Tetragonal NaAuTe from first principles

NaAuTe was derived from NaCuTe (P4/nmm) by replacing Cu by Au.

Structure relaxed by PBE in the program VASP. Also run on that structure: the hybrid r2SCANh (our DFT code). Relaxed separately: the machine-learned potential PET-OMAD-S and r2SCAN (our DFT code).

Computing times, on virtual CPUs of a shared Intel Xeon (Granite Rapids) server
Method | k-points | One run
PBE (VASP) | 5×5×3 | not given
r2SCAN (our DFT code) | 5×5×3 | 14 s on 1 CPU
r2SCANh (our DFT code) | 3×3×2 | 2.2 min on 1 CPU
PET-OMAD-S | n/a | under 1 s on 1 CPU
One run is the wall time to compute the 6-atom cell from scratch, at fixed geometry with those k-points, plus any analysis of its bands, orbitals and charges, which differs between methods.

A machine-learned potential finds that this structure, once disturbed, distorts and gains at least 88 meV per atom. Spin-orbit coupling is left out of the properties listed below, though the crystal holds Te.

The crystal is tetragonal (P4/nmm). Its primitive cell in POSCAR format:
NaAuTe
1.0
4.6165 0 0
0 4.6165 0
0 0 7.2801
Na Au Te
2 2 2
Direct
0.5 0 0.1923
0 0.5 0.8077
0 0 0.5
0.5 0.5 0.5
0.5 0 0.747
0 0.5 0.253

Method | Band gap (eV) | Formation energy (eV/atom) | Volume per atom (Å³) | Highest TO phonon at Γ (cm⁻¹)
PBE | 0.00 | −0.431 | 25.86 | 144
r2SCANh | 0.55 | n/a | n/a | n/a
PET-OMAD-S | n/a | −0.383 | 24.44 | 155
r2SCAN | n/a | −0.504 | 25.11 | 150

It has no band gap in PBE.

At 0 K, PBE finds it unstable, with imaginary vibration at the zone centre (down to 38i cm⁻¹), though local-orbital LDA in the program SIESTA finds no imaginary vibration at the zone centre.